Relaxed structures: Mo7Ni

One point defect at a time was put into Mo7Ni: Ni vacancy; Mo vacancy (next to 8 Mo). The perfect cell has 32 atoms. Its lattice was held, and the atoms relaxed.

Mo7Ni (Im-3m), relaxed in r2SCAN:
{"group": "Im-3m", "cell": {"a": 6.224}, "sites": [["Mo", "6b", 0, 0, 0.5], ["Mo", "8c", 0.25, 0.25, 0.25], ["Ni", "2a", 0, 0, 0]]}

Mo7Ni (Im-3m), relaxed in r2SCAN+SOC:
{"group": "Im-3m", "cell": {"a": 6.225}, "sites": [["Mo", "6b", 0, 0, 0.5], ["Mo", "8c", 0.25, 0.25, 0.25], ["Ni", "2a", 0, 0, 0]]}

A neutral Ni vacancy in Mo7Ni (Im-3m), 32-atom cell, relaxed in r2SCAN:
{"group": "Fm-3m", "cell": {"a": 12.449}, "sites": [["Mo", "24d", 0, 0.25, 0.25], ["Mo", "24e", 0, 0, 0.253], ["Mo", "32f", 0.123, 0.123, 0.123], ["Mo", "32f", 0.1256, 0.1256, 0.3744], ["Ni", "4b", 0, 0, 0.5], ["Ni", "8c", 0.25, 0.25, 0.25]]}

A neutral Ni vacancy in Mo7Ni (Im-3m), 32-atom cell, relaxed in PBEsol:
{"group": "Fm-3m", "cell": {"a": 12.37}, "sites": [["Mo", "24d", 0, 0.25, 0.25], ["Mo", "24e", 0, 0, 0.2533], ["Mo", "32f", 0.1227, 0.1227, 0.1227], ["Mo", "32f", 0.1257, 0.1257, 0.3743], ["Ni", "4b", 0, 0, 0.5], ["Ni", "8c", 0.25, 0.25, 0.25]]}

A neutral Ni vacancy in Mo7Ni (Im-3m), 32-atom cell, relaxed in r2SCAN+SOC:
{"group": "Fm-3m", "cell": {"a": 12.45}, "sites": [["Mo", "24d", 0, 0.25, 0.25], ["Mo", "24e", 0, 0, 0.2529], ["Mo", "32f", 0.123, 0.123, 0.123], ["Mo", "32f", 0.1256, 0.1256, 0.3744], ["Ni", "4b", 0, 0, 0.5], ["Ni", "8c", 0.25, 0.25, 0.25]]}

A neutral Mo vacancy (next to 8 Mo) in Mo7Ni (Im-3m), 32-atom cell, relaxed in r2SCAN:
{"group": "I4/mmm", "cell": {"a": 8.803, "c": 12.449}, "sites": [["Mo", "2b", 0, 0, 0.5], ["Mo", "4d", 0, 0.5, 0.25], ["Mo", "8f", 0.25, 0.25, 0.25], ["Mo", "8h", 0.2477, 0.2477, 0], ["Mo", "16n", 0, 0.2454, 0.125], ["Mo", "16n", 0, 0.2505, 0.3754], ["Ni", "4c", 0, 0.5, 0], ["Ni", "4e", 0, 0, 0.2515]]}

A neutral Mo vacancy (next to 8 Mo) in Mo7Ni (Im-3m), 32-atom cell, relaxed in PBEsol:
{"group": "I4/mmm", "cell": {"a": 8.747, "c": 12.37}, "sites": [["Mo", "2b", 0, 0, 0.5], ["Mo", "4d", 0, 0.5, 0.25], ["Mo", "8f", 0.25, 0.25, 0.25], ["Mo", "8h", 0.2479, 0.2479, 0], ["Mo", "16n", 0, 0.2448, 0.1247], ["Mo", "16n", 0, 0.2508, 0.3755], ["Ni", "4c", 0, 0.5, 0], ["Ni", "4e", 0, 0, 0.2529]]}

A neutral Mo vacancy (next to 8 Mo) in Mo7Ni (Im-3m), 32-atom cell, relaxed in r2SCAN+SOC:
{"group": "I4/mmm", "cell": {"a": 8.804, "c": 12.45}, "sites": [["Mo", "2b", 0, 0, 0.5], ["Mo", "4d", 0, 0.5, 0.25], ["Mo", "8f", 0.25, 0.25, 0.25], ["Mo", "8h", 0.2477, 0.2477, 0], ["Mo", "16n", 0, 0.2454, 0.1249], ["Mo", "16n", 0, 0.2505, 0.3754], ["Ni", "4c", 0, 0.5, 0], ["Ni", "4e", 0, 0, 0.2514]]}
